Relaxed structures: Nb2Te3

Films of Nb2Te3 with (100) faces were cut to different thicknesses. Each has the bulk's composition, and bare surfaces. The in-plane lattice was held at the bulk's, and all atoms relaxed.

Nb2Te3 (C2/m), relaxed in PBEsol (our DFT code):
{"group": "C2/m", "cell": {"a": 14.924, "b": 3.643, "c": 10.506, "beta": 123.98}, "sites": [["Nb", "4i", 0.1631, 0, 0.3787], ["Nb", "4i", 0.243, 0.5, 0.874], ["Te", "4i", 0.0848, 0, 0.8194], ["Te", "4i", 0.1225, 0.5, 0.1476], ["Te", "4i", 0.1282, 0.5, 0.5449]]}

Nb2Te3 (C2/m), relaxed in r2SCAN (VASP) (doubtful: it relaxed to a cell whose proportions differ from the given one's by over 8%):
{"group": "C2/m", "cell": {"a": 16.138, "b": 3.649, "c": 10.47, "beta": 119.08}, "sites": [["Nb", "4i", 0.1825, 0, 0.393], ["Nb", "4i", 0.2463, 0.5, 0.8742], ["Te", "4i", 0.1067, 0, 0.8395], ["Te", "4i", 0.1266, 0.5, 0.1583], ["Te", "4i", 0.1302, 0.5, 0.5439]]}

The (100) surface of Nb2Te3 (C2/m), 6.2 Å film, relaxed in PBEsol (our DFT code):
10
Lattice="10.506 0 0 0 3.643 0 0 0 17.0899" pbc="T T F"
Te 2.632 0 6.554
Te 9.958 1.821 6.779
Te 5.927 1.821 6.868
Nb 7.946 0 7.613
Nb 3.395 1.821 8.504
Nb 0.775 0 8.586
Nb 6.73 1.821 9.477
Te 8.749 0 10.222
Te 4.718 0 10.311
Te 1.538 1.821 10.536

The (100) surface of Nb2Te3 (C2/m), 6.2 Å film, relaxed in r2SCAN (VASP):
10
Lattice="10.4673 0 0 0 3.6498 0 0 0 17.0899" pbc="T T F"
Te 2.656 0 6.529
Te 9.919 1.825 6.73
Te 5.941 1.825 6.819
Nb 7.925 0 7.613
Nb 3.353 1.825 8.513
Nb 0.801 0 8.577
Nb 6.697 1.825 9.477
Te 8.681 0 10.271
Te 4.703 0 10.359
Te 1.498 1.825 10.561

The (100) surface of Nb2Te3 (C2/m), 12.4 Å film, relaxed in PBEsol (our DFT code):
20
Lattice="10.506 0 0 0 3.643 0 0 0 23.2783" pbc="T T F"
Te 2.621 0 6.514
Te 9.991 1.821 6.771
Te 5.942 1.821 6.907
Nb 7.958 0 7.557
Nb 3.404 1.821 8.471
Nb 0.816 0 8.599
Nb 6.821 1.821 9.554
Te 4.748 0 10.115
Te 8.85 0 10.09
Te 1.574 1.821 10.554
Te 6.766 1.821 12.725
Te 3.592 0 13.163
Te 9.996 0 13.188
Nb 1.519 1.821 13.724
Nb 7.524 0 14.679
Nb 4.936 1.821 14.807
Nb 0.382 0 15.721
Te 2.398 1.821 16.371
Te 8.855 1.821 16.507
Te 5.719 0 16.764

The (100) surface of Nb2Te3 (C2/m), 12.4 Å film, relaxed in r2SCAN (VASP) (doubtful: this method may have relaxed the cell to another structure than the given one):
20
Lattice="10.4673 0 0 0 3.6498 0 0 0 23.2783" pbc="T T F"
Te 2.774 0 6.133
Te 10.064 1.825 6.338
Te 6.072 1.825 6.421
Nb 8.057 0 7.194
Nb 3.492 1.825 8.112
Nb 0.928 0 8.199
Nb 6.855 1.825 9.081
Te 8.844 0 9.828
Te 4.843 0 9.88
Te 1.637 1.825 10.173
Te 6.672 1.825 13.106
Te 3.467 0 13.398
Te 9.932 0 13.45
Nb 1.454 1.825 14.197
Nb 7.381 0 15.08
Nb 4.818 1.825 15.167
Nb 0.253 0 16.085
Te 2.238 1.825 16.857
Te 8.713 1.825 16.941
Te 5.535 0 17.145

The (100) surface of Nb2Te3 (C2/m), 18.6 Å film, relaxed in PBEsol (our DFT code):
30
Lattice="10.506 0 0 0 3.643 0 0 0 29.4667" pbc="T T F"
Te 2.571 0 6.505
Te 9.934 1.821 6.785
Te 5.915 1.821 6.956
Nb 7.92 0 7.615
Nb 3.352 1.821 8.462
Nb 0.775 0 8.594
Nb 6.799 1.821 9.621
Te 4.694 0 10.098
Te 8.837 0 10.142
Te 1.535 1.821 10.55
Te 6.77 1.821 12.69
Te 3.641 0 13.132
Te 10.019 0 13.262
Nb 1.555 1.821 13.634
Nb 7.521 0 14.649
Nb 4.989 1.821 14.817
Nb 0.449 0 15.833
Te 2.491 1.821 16.205
Te 8.869 1.821 16.335
Te 5.74 0 16.777
Te 0.469 0 18.917
Te 3.673 1.821 19.324
Te 7.816 1.821 19.368
Nb 5.711 0 19.846
Nb 1.229 1.821 20.873
Nb 9.159 0 21.005
Nb 4.59 1.821 21.852
Te 6.595 0 22.51
Te 2.576 0 22.681
Te 9.939 1.821 22.962
